Relaxed structures: BaTiO3

A uniaxial stress strained BaTiO3 along [0001]. Positive strain is tensile. The atoms and the rest of the lattice relaxed, so that the only stress is the imposed one.

BaTiO3 (P63/mmc), relaxed in PBE:
{"group": "P6_3/mmc", "cell": {"a": 5.763, "c": 14.049}, "sites": [["Ba", "2b", 0, 0, 0.25], ["Ba", "4f", "1/3", "2/3", 0.0972], ["O", "6h", 0.0352, 0.5176, 0.75], ["O", "12k", 0.1652, 0.3305, 0.5807], ["Ti", "2a", 0, 0, 0], ["Ti", "4f", "1/3", "2/3", 0.6538]]}

BaTiO3 (P63/mmc), -2% uniaxial strain along [0001], relaxed in PBE:
{"group": "P6_3/mmc", "cell": {"a": 5.789, "c": 13.768}, "sites": [["Ba", "2b", 0, 0, 0.25], ["Ba", "4f", "1/3", "2/3", 0.0982], ["O", "6h", 0.0354, 0.5177, 0.75], ["O", "12k", 0.1652, 0.3304, 0.5805], ["Ti", "2a", 0, 0, 0], ["Ti", "4f", "1/3", "2/3", 0.6528]]}

BaTiO3 (P63/mmc), -1% uniaxial strain along [0001], relaxed in PBE:
{"group": "P6_3/mmc", "cell": {"a": 5.776, "c": 13.908}, "sites": [["Ba", "2b", 0, 0, 0.25], ["Ba", "4f", "1/3", "2/3", 0.0977], ["O", "6h", 0.0353, 0.5176, 0.75], ["O", "12k", 0.1652, 0.3304, 0.5806], ["Ti", "2a", 0, 0, 0], ["Ti", "4f", "1/3", "2/3", 0.6533]]}

BaTiO3 (P63/mmc), +1% uniaxial strain along [0001], relaxed in PBE:
{"group": "P6_3/mmc", "cell": {"a": 5.75, "c": 14.189}, "sites": [["Ba", "2b", 0, 0, 0.25], ["Ba", "4f", "1/3", "2/3", 0.0967], ["O", "6h", 0.0351, 0.5175, 0.75], ["O", "12k", 0.1653, 0.3305, 0.5808], ["Ti", "2a", 0, 0, 0], ["Ti", "4f", "1/3", "2/3", 0.6543]]}

BaTiO3 (P63/mmc), +2% uniaxial strain along [0001], relaxed in PBE:
{"group": "P6_3/mmc", "cell": {"a": 5.738, "c": 14.33}, "sites": [["Ba", "2b", 0, 0, 0.25], ["Ba", "4f", "1/3", "2/3", 0.0961], ["O", "6h", 0.035, 0.5175, 0.75], ["O", "12k", 0.1653, 0.3306, 0.5809], ["Ti", "2a", 0, 0, 0], ["Ti", "4f", "1/3", "2/3", 0.6548]]}

BaTiO3 (P63/mmc), +2% uniaxial strain along [0001], other dimensions held, relaxed in PBE:
{"group": "P6_3/mmc", "cell": {"a": 5.763, "c": 14.33}, "sites": [["Ba", "2b", 0, 0, 0.25], ["Ba", "4f", "1/3", "2/3", 0.0962], ["O", "6h", 0.0362, 0.5181, 0.75], ["O", "12k", 0.1653, 0.3305, 0.5808], ["Ti", "2a", 0, 0, 0], ["Ti", "4f", "1/3", "2/3", 0.6547]]}
